Relaxed structures: PdNi3Ge2Si2

A uniaxial stress strained PdNi3Ge2Si2 along [001]. Positive strain is tensile. Indices refer to the conventional cell of the ordered crystal (Pm). The atoms and the rest of the lattice relaxed, so that the only stress is the imposed one.

PdNi3Ge2Si2 (Pm), relaxed in PBEsol (VASP):
{"group": "Pm", "cell": {"a": 5.294, "b": 3.442, "c": 5.79, "beta": 90.49}, "sites": [["Ge", "1b", 0.3357, 0.5, 0.0793], ["Ge", "1b", 0.8055, 0.5, 0.4281], ["Ni", "1a", 0.5009, 0, 0.322], ["Ni", "1b", 0.4859, 0.5, 0.6927], ["Ni", "1b", 0.995, 0.5, 0.8034], ["Pd", "1a", 0.0022, 0, 0.1822], ["Si", "1a", 0.1912, 0, 0.5967], ["Si", "1a", 0.6835, 0, 0.8955]]}

PdNi3Ge2Si2 (Pm), +1% uniaxial strain along [001], relaxed in PBEsol (VASP):
{"group": "Pm", "cell": {"a": 5.304, "b": 3.411, "c": 5.848, "beta": 90.53}, "sites": [["Ge", "1b", 0.3354, 0.5, 0.0768], ["Ge", "1b", 0.8049, 0.5, 0.4305], ["Ni", "1a", 0.5, 0, 0.3215], ["Ni", "1b", 0.4863, 0.5, 0.6933], ["Ni", "1b", 0.9955, 0.5, 0.8031], ["Pd", "1a", 0.0015, 0, 0.1831], ["Si", "1a", 0.1915, 0, 0.5943], ["Si", "1a", 0.6848, 0, 0.8973]]}

PdNi3Ge2Si2 (Pm), +2% uniaxial strain along [001], relaxed in PBEsol (VASP):
{"group": "Pm", "cell": {"a": 5.313, "b": 3.38, "c": 5.906, "beta": 90.56}, "sites": [["Ge", "1b", 0.3353, 0.5, 0.0746], ["Ge", "1b", 0.8043, 0.5, 0.4328], ["Ni", "1a", 0.4991, 0, 0.3209], ["Ni", "1b", 0.4867, 0.5, 0.6938], ["Ni", "1b", 0.9961, 0.5, 0.8028], ["Pd", "1a", 0.0008, 0, 0.184], ["Si", "1a", 0.1918, 0, 0.592], ["Si", "1a", 0.6859, 0, 0.8992]]}

PdNi3Ge2Si2 (Pm), +3% uniaxial strain along [001], relaxed in PBEsol (VASP):
{"group": "Pm", "cell": {"a": 5.304, "b": 3.364, "c": 5.964, "beta": 90.58}, "sites": [["Ge", "1b", 0.3352, 0.5, 0.0731], ["Ge", "1b", 0.8038, 0.5, 0.4344], ["Ni", "1a", 0.4983, 0, 0.3203], ["Ni", "1b", 0.487, 0.5, 0.6947], ["Ni", "1b", 0.9965, 0.5, 0.8023], ["Pd", "1a", 0, 0, 0.1848], ["Si", "1a", 0.1922, 0, 0.5905], ["Si", "1a", 0.687, 0, 0.9]]}

PdNi3Ge2Si2 (Pm), +3% uniaxial strain along [001], other dimensions held, relaxed in PBEsol (VASP):
{"group": "Pm", "cell": {"a": 5.294, "b": 3.442, "c": 5.964, "beta": 90.51}, "sites": [["Ge", "1b", 0.3337, 0.5, 0.076], ["Ge", "1b", 0.8029, 0.5, 0.431], ["Ni", "1a", 0.4982, 0, 0.3197], ["Ni", "1b", 0.488, 0.5, 0.6966], ["Ni", "1b", 0.9963, 0.5, 0.8008], ["Pd", "1a", 0.9994, 0, 0.1851], ["Si", "1a", 0.1937, 0, 0.5937], ["Si", "1a", 0.6878, 0, 0.8971]]}
